Computed properties of Ta2Nb2AsN3 (Pmm2)

Ta2Nb2AsN3 was modelled from Ta2Nb2AsP3 (Pmm2; itself made from NbP by substitution) by replacing P by N.

How was it computed?
The geometry is from r2SCAN (our DFT code, 500 eV cutoff) under symmetry constraints. Values from the hybrid HSE06 (our DFT code), PBEsol (our DFT code) and the machine-learned potential PET-OMat-S follow a separate relaxation.

Computing times, on virtual CPUs of a shared Intel Xeon server
Method | k-points | One run
r2SCAN (our DFT code) | 12×12×4 | 2.3 min on 2 CPUs
PBEsol (our DFT code) | 12×12×4 | 3.1 min on 1 CPU
MGGAC (VASP) | 12×12×4 | not given
r2SCAN+D3(BJ)-ATM+SOC (our DFT code) | 12×12×4 | 6.1 min on 2 CPUs
HSE06 (our DFT code) | 10×10×3 | 2.3 min on 4 CPUs
HSEsol (our DFT code) | 10×10×3 | 2.3 min on 4 CPUs
PET-OMat-S | n/a | under 1 s on 1 CPU
One run is the wall time to compute the 8-atom cell from scratch, at fixed geometry with those k-points, plus any analysis of its bands, orbitals and charges, which differs between methods.

The density of states is a broadened average over interpolated bands, and can be 20% or more from the value at the Fermi level itself.

Where are the atoms?
data_Ta2Nb2AsN3
_symmetry_space_group_name_H-M 'Pmm2'
_symmetry_Int_Tables_number 25
_cell_length_a 2.984
_cell_length_b 3.032
_cell_length_c 10.973
_cell_angle_alpha 90
_cell_angle_beta 90
_cell_angle_gamma 90
loop_
_atom_site_label
_atom_site_fract_x
_atom_site_fract_y
_atom_site_fract_z
N1 0.5 0 0.3506
N2 0.5 0.5 0.5797
N3 0 0.5 0.8142
As1 0 0 0.09
Nb1 0.5 0.5 0.9703
Nb2 0.5 0 0.7392
Ta1 0 0 0.5077
Ta2 0 0.5 0.2788

What does the calculation predict?
Property | r2SCAN | HSE06 | PBEsol | PET-OMat-S
Band gap (eV) | 0.20 | 0.40 | 0.00 | n/a
Formation energy (eV/atom) | −0.907 | −0.884 | −0.912 | −0.789
Volume per atom (Å³) | 12.41 | 12.24 | 12.19 | 12.70
Bulk modulus (GPa) | n/a | n/a | 285 | 257
Density of states at E_F (states/eV per atom) | n/a | n/a | 0.12 | n/a
Shear modulus (GPa) | n/a | n/a | 183 | 130
Debye temperature from elasticity (K) | n/a | n/a | 576 | 492
Highest phonon at Γ (cm⁻¹) | 547 | n/a | 544 | 539

What is known of its stability?
At 0 K, r2SCAN finds no imaginary vibration at the zone centre.